Relaxed structures: MgCd2SeTe2

One point defect at a time was put into MgCd2SeTe2: Mg vacancy; Cd interstitial; Li interstitial. The perfect cell has 24 atoms. Its lattice was held, and the atoms relaxed.

MgCd2SeTe2 (C2), relaxed in PBEsol (VASP):
{"group": "C2", "cell": {"a": 7.518, "b": 4.458, "c": 10.12, "beta": 90.17}, "sites": [["Cd", "4c", 0.2494, 0.7521, 0.6555], ["Mg", "2a", 0, 0.4934, 0], ["Se", "2b", 0, 0.4998, 0.5], ["Te", "4c", 0.2483, 0.7513, 0.1719]]}

MgCd2SeTe2 (C2), relaxed in r2SCAN (VASP):
{"group": "C2", "cell": {"a": 7.549, "b": 4.501, "c": 10.252, "beta": 90.03}, "sites": [["Cd", "4c", 0.2497, 0.7504, 0.6564], ["Mg", "2a", 0, 0.4992, 0], ["Se", "2b", 0, 0.4997, 0.5], ["Te", "4c", 0.2498, 0.7502, 0.1702]]}

A neutral Mg vacancy in MgCd2SeTe2 (C2), 24-atom cell, relaxed in PBEsol (VASP):
23
Lattice="7.5181 -4.4584 -0.0113 -7.5181 -4.4584 0.0113 0.0153 4.4584 -10.12" pbc="T T T"
Mg 0.015 2.167 -9.975
Te -5.474 -1.071 -8.455
Te -2.087 1.089 -8.471
Te -1.846 -3.344 -8.398
Te 1.801 -1.089 -8.397
Cd 1.878 -3.365 -6.651
Cd 5.644 -1.179 -6.707
Cd 1.935 1.209 -6.68
Cd -1.853 -1.058 -6.65
Se 0.008 -6.685 -5.06
Se 0.008 -2.217 -5.06
Se 3.775 -0.003 -5.106
Se 3.758 -4.462 -5.025
Cd -1.863 -3.365 -3.469
Cd 5.598 -3.249 -3.451
Cd 1.868 -1.058 -3.47
Cd 1.889 -5.637 -3.424
Te -2.029 -5.529 -1.653
Te 1.861 -3.344 -1.722
Te -1.786 -1.089 -1.723
Te -5.416 -3.37 -1.638
Mg 0 -6.75 -0.145
Mg 3.759 -4.538 -0.006

A neutral Cd interstitial in MgCd2SeTe2 (C2), 24-atom cell, relaxed in PBEsol (VASP) (doubtful: the result may have an error that comes from the set-up or the analysis):
25
Lattice="7.5181 -4.4584 -0.0113 -7.5181 -4.4584 0.0113 0.0153 4.4584 -10.12" pbc="T T T"
Te -2.458 1.496 -8.62
Te 1.383 -0.852 -8.458
Te -2.172 -3.39 -8.439
Te -6.008 -0.963 -8.409
Cd -3.165 -1.017 -7.313
Cd 1.773 -3.173 -6.682
Cd 2.01 1.354 -6.596
Cd 5.565 -1.01 -6.516
Cd -0.655 -0.391 -6.256
Se 3.556 -0.039 -4.968
Se -0.229 2.058 -5.027
Se -3.982 -0.22 -4.876
Se 0.003 -2.626 -4.776
Cd -2.707 -2.545 -3.582
Cd 1.101 -4.902 -3.463
Cd 5.157 -3.094 -3.299
Cd 1.448 -0.869 -3.26
Te -1.531 -5.138 -1.77
Te -5.351 -2.861 -1.73
Te -1.294 -0.842 -1.691
Te 2.523 -2.99 -1.531
Mg -3.988 -4.927 -0.305
Mg -0.199 -7.103 -0.169
Mg -0.035 -3.11 -0.059
Mg 3.785 -5.227 -0.032

A neutral Cd interstitial in MgCd2SeTe2 (C2), 24-atom cell, relaxed in r2SCAN (VASP) (doubtful: the result may have an error that comes from the set-up or the analysis):
25
Lattice="7.5487 -4.5013 -0.0023 -7.5487 -4.5013 0.0023 0.0031 4.5013 -10.2525" pbc="T T T"
Mg 3.843 -0.666 -10.197
Te -2.515 1.538 -8.811
Te -2.107 -3.424 -8.56
Te -5.952 -1.005 -8.492
Te 1.455 -0.884 -8.534
Cd -3.04 -0.98 -7.373
Cd 1.716 -3.23 -6.799
Cd 5.618 -1.052 -6.671
Cd 2.018 1.371 -6.669
Cd -0.637 -0.405 -6.241
Se 7.352 -2.341 -5.108
Se 3.619 -0.023 -5.072
Se 3.51 -4.661 -4.928
Se 0.087 -2.678 -4.771
Cd -2.751 -2.514 -3.792
Cd 1.148 -4.963 -3.477
Cd 5.269 -3.148 -3.395
Cd 1.58 -0.964 -3.321
Te -5.567 -3.068 -1.777
Te -1.544 -0.958 -1.795
Te -1.629 -5.28 -1.75
Te 2.378 -3.09 -1.443
Mg -4.044 -4.937 -0.306
Mg -0.164 -3.043 -0.155
Mg -0.165 -6.98 -0.064

A neutral Li interstitial in MgCd2SeTe2 (C2), 24-atom cell, relaxed in PBEsol (VASP):
25
Lattice="7.5181 -4.4584 -0.0113 -7.5181 -4.4584 0.0113 0.0153 4.4584 -10.12" pbc="T T T"
Mg -0.048 -1.461 -10.111
Te -5.23 -1.221 -8.562
Te -1.627 -3.397 -8.46
Te -1.455 0.848 -8.51
Te 2.274 -1.395 -8.446
Cd 5.269 -1.365 -6.893
Cd 1.813 0.969 -6.813
Cd 0.629 -4.288 -6.74
Cd -1.918 -1.262 -6.577
Li 2.615 -2.266 -5.836
Se -7.477 -2.143 -5.229
Se 3.737 0.011 -5.081
Se -3.661 0.059 -5.083
Se 0.079 -2.262 -5.043
Cd 2.152 -5.839 -3.643
Cd -1.612 -3.579 -3.42
Cd 5.871 -3.523 -3.448
Cd 2.371 -1.257 -3.055
Te 1.48 -3.66 -1.774
Te -2.367 -5.751 -1.716
Te -6.102 -3.375 -1.745
Te -2.181 -1.325 -1.632
Mg 0.075 -1.819 -0.063
Mg 3.649 -4 -0.021
Mg -3.792 -3.537 -0.045

A neutral Li interstitial in MgCd2SeTe2 (C2), 24-atom cell, relaxed in r2SCAN (VASP):
25
Lattice="7.5487 -4.5013 -0.0023 -7.5487 -4.5013 0.0023 0.0031 4.5013 -10.2525" pbc="T T T"
Mg -3.735 0.42 -10.2
Mg -0.158 -1.688 -10.067
Te -1.422 0.842 -8.723
Te -1.896 -3.398 -8.583
Te -5.458 -1.158 -8.556
Te 2.171 -1.338 -8.47
Cd 0.276 -4.362 -6.852
Cd 5.064 -1.563 -6.875
Cd 1.767 0.986 -6.897
Cd -2.011 -1.224 -6.722
Li 2.464 -2.232 -5.819
Se -7.47 -2.181 -5.257
Se 3.854 -4.339 -5.225
Se -0.015 -2.287 -5.224
Se -3.904 -4.306 -5.038
Cd -5.221 -1.541 -3.792
Cd 5.818 -3.44 -3.617
Cd -1.692 -3.419 -3.512
Cd 2.538 -1.066 -2.94
Te -2.099 -5.668 -1.858
Te 1.77 -3.553 -1.925
Te -1.869 -1.127 -1.766
Te -5.848 -3.216 -1.563
Mg 0.209 -2.059 -0.151
Mg 3.702 -4.464 -0.117
